Relaxed structures: ScTlS2

In ScTlS2, one S atom in 16 was replaced by N or As. All runs used one cell of 32 atoms, in which the atoms and the lattice relaxed.

N substituting for S in ScTlS2 (P63/mmc), 1 in 16, relaxed in r2SCAN (VASP):
{"group": "P3m1", "cell": {"a": 7.544, "c": 14.75}, "sites": [["N", "1a", 0, 0, 0.94], ["S", "1a", 0, 0, 0.593], ["S", "1c", "2/3", "1/3", 0.0883], ["S", "1c", "2/3", "1/3", 0.4056], ["S", "3d", 0.0021, 0.501, 0.5978], ["S", "3d", 0.0023, 0.5012, 0.902], ["S", "3d", 0.1674, 0.3348, 0.4045], ["S", "3d", 0.1694, 0.3388, 0.097], ["Sc", "1b", "1/3", "2/3", 0.5006], ["Sc", "1b", "1/3", "2/3", 0.9977], ["Sc", "3d", 0.2962, 0.1481, 0.9927], ["Sc", "3d", 0.3339, 0.1669, 0.5001], ["Tl", "1a", 0, 0, 0.2572], ["Tl", "1c", "2/3", "1/3", 0.7469], ["Tl", "3d", 0.159, 0.3179, 0.7583], ["Tl", "3d", 0.5053, 0.0106, 0.2379]]}

N substituting for S in ScTlS2 (P63/mmc), 1 in 16, relaxed in PBEsol (Quantum ESPRESSO):
{"group": "P3m1", "cell": {"a": 7.424, "c": 14.501}, "sites": [["N", "1a", 0, 0, 0.9388], ["S", "1a", 0, 0, 0.5937], ["S", "1c", "2/3", "1/3", 0.0887], ["S", "1c", "2/3", "1/3", 0.4036], ["S", "3d", 0.0018, 0.5009, 0.901], ["S", "3d", 0.002, 0.501, 0.599], ["S", "3d", 0.1677, 0.3353, 0.4025], ["S", "3d", 0.1692, 0.3384, 0.0985], ["Sc", "1b", "1/3", "2/3", 0.5005], ["Sc", "1b", "1/3", "2/3", 0.9981], ["Sc", "3d", 0.2972, 0.1486, 0.9925], ["Sc", "3d", 0.3338, 0.1669, 0.4998], ["Tl", "1a", 0, 0, 0.2537], ["Tl", "1c", "2/3", "1/3", 0.7471], ["Tl", "3d", 0.1581, 0.3161, 0.7586], ["Tl", "3d", 0.5054, 0.0108, 0.2401]]}

As substituting for S in ScTlS2 (P63/mmc), 1 in 16, relaxed in r2SCAN (VASP):
{"group": "P3m1", "cell": {"a": 7.597, "c": 14.951}, "sites": [["As", "1a", 0, 0, 0.8927], ["S", "1a", 0, 0, 0.5936], ["S", "1c", "2/3", "1/3", 0.0964], ["S", "1c", "2/3", "1/3", 0.4039], ["S", "3d", 0.0002, 0.5001, 0.9072], ["S", "3d", 0.166, 0.3321, 0.0948], ["S", "3d", 0.167, 0.334, 0.4042], ["S", "3d", 0.5007, 0.0014, 0.5923], ["Sc", "1b", "1/3", "2/3", 0.0012], ["Sc", "1b", "1/3", "2/3", 0.4997], ["Sc", "3d", 0.3321, 0.1661, 0.4995], ["Sc", "3d", 0.337, 0.1685, 0.0012], ["Tl", "1a", 0, 0, 0.2485], ["Tl", "1c", "2/3", "1/3", 0.7433], ["Tl", "3d", 0.0007, 0.5004, 0.2522], ["Tl", "3d", 0.17, 0.3399, 0.7555]]}

As substituting for S in ScTlS2 (P63/mmc), 1 in 16, relaxed in PBEsol (Quantum ESPRESSO):
{"group": "P3m1", "cell": {"a": 7.465, "c": 14.717}, "sites": [["As", "1a", 0, 0, 0.8907], ["S", "1a", 0, 0, 0.5957], ["S", "1c", "2/3", "1/3", 0.098], ["S", "1c", "2/3", "1/3", 0.403], ["S", "3d", 0.1664, 0.3327, 0.0965], ["S", "3d", 0.1668, 0.3336, 0.403], ["S", "3d", 0.5001, 0.0001, 0.9056], ["S", "3d", 0.5005, 0.001, 0.5941], ["Sc", "1b", "1/3", "2/3", 0.0009], ["Sc", "1b", "1/3", "2/3", 0.4997], ["Sc", "3d", 0.3324, 0.1662, 0.4997], ["Sc", "3d", 0.3367, 0.1684, 0.0014], ["Tl", "1a", 0, 0, 0.2495], ["Tl", "1c", "2/3", "1/3", 0.7476], ["Tl", "3d", 0.0008, 0.5004, 0.2516], ["Tl", "3d", 0.1708, 0.3415, 0.753]]}
